Relaxed structures: La2PtPdP2

One point defect at a time was put into La2PtPdP2: P vacancy (next to 3 Pt); Ar interstitial. The perfect cell has 24 atoms. Its lattice was held, and the atoms relaxed.

A neutral P vacancy (next to 3 Pt) in La2PtPdP2 (P-6m2), 24-atom cell, relaxed in r2SCAN:
{"group": "P-6m2", "cell": {"a": 8.497, "c": 8.127}, "sites": [["La", "2h", "1/3", "2/3", 0.2421], ["La", "6n", 0.3328, 0.1664, 0.2517], ["P", "1e", "2/3", "1/3", 0], ["P", "3j", 0.1655, 0.331, 0], ["P", "3k", 0.5052, 0.0103, 0.5], ["Pd", "1a", 0, 0, 0], ["Pd", "3j", 0.5002, 0.0004, 0], ["Pt", "1f", "2/3", "1/3", 0.5], ["Pt", "3k", 0.1797, 0.3595, 0.5]]}

A neutral P vacancy (next to 3 Pt) in La2PtPdP2 (P-6m2), 24-atom cell, relaxed in PBEsol:
{"group": "P-6m2", "cell": {"a": 8.41, "c": 8.025}, "sites": [["La", "2i", "2/3", "1/3", 0.2448], ["La", "6n", 0.1671, 0.3341, 0.2517], ["P", "1a", 0, 0, 0], ["P", "3j", 0.0015, 0.5007, 0], ["P", "3k", 0.3236, 0.1618, 0.5], ["Pd", "1c", "1/3", "2/3", 0], ["Pd", "3j", 0.3327, 0.1664, 0], ["Pt", "1b", 0, 0, 0.5], ["Pt", "3k", 0.5108, 0.0215, 0.5]]}

A neutral Ar interstitial in La2PtPdP2 (P-6m2), 24-atom cell, relaxed in r2SCAN:
25
Lattice="0 0 8.1267 8.4969 0 0 -4.2484 7.3585 0" pbc="T T T"
P 6.346 1.257 0.143
P -0.04 4.914 0.143
P 4.234 4.914 0.143
Pd 2.097 6.148 0.119
Ar 2.097 1.242 1.637
La 6.346 3.695 1.99
La 2.097 3.89 2.188
La 0.142 7.277 2.188
La 4.052 7.276 2.188
P 0.001 2.453 4.004
P 4.194 2.453 4.004
P -2.151 6.179 4.004
Pt 6.346 1.291 4.15
Pt -0.069 4.897 4.15
Pt 4.264 4.897 4.15
P 2.097 6.148 4.1
Pt 2.097 1.242 4.664
La 6.346 3.695 6.106
La 2.097 3.889 6.14
La 0.142 7.277 6.14
La 4.053 7.277 6.14
P 2.098 1.242 7.096
Pd -0.042 2.477 7.989
Pd 4.236 2.477 7.989
Pd -2.151 6.13 7.989

A neutral Ar interstitial in La2PtPdP2 (P-6m2), 24-atom cell, relaxed in PBEsol:
25
Lattice="0 0 8.0253 8.4096 0 0 -4.2048 7.2829 0" pbc="T T T"
P 6.281 1.252 0.138
P -0.046 4.859 0.138
P 4.198 4.859 0.138
Pd 2.076 6.084 0.113
Ar 2.075 1.23 1.634
La 6.281 3.657 1.975
La 2.076 3.845 2.148
La 0.136 7.204 2.148
La 4.015 7.204 2.148
P 0.008 2.423 3.951
P 4.143 2.423 3.951
P -2.129 6.125 3.951
Pt 6.28 1.278 4.097
Pt -0.069 4.846 4.097
Pt 4.221 4.846 4.097
P 2.076 6.085 4.052
Pt 2.076 1.229 4.603
La 6.281 3.657 6.036
La 2.076 3.862 6.065
La 0.151 7.196 6.065
La 4 7.196 6.065
P 2.076 1.229 7.032
Pd -0.028 2.444 7.889
Pd 4.18 2.444 7.889
Pd -2.129 6.083 7.889
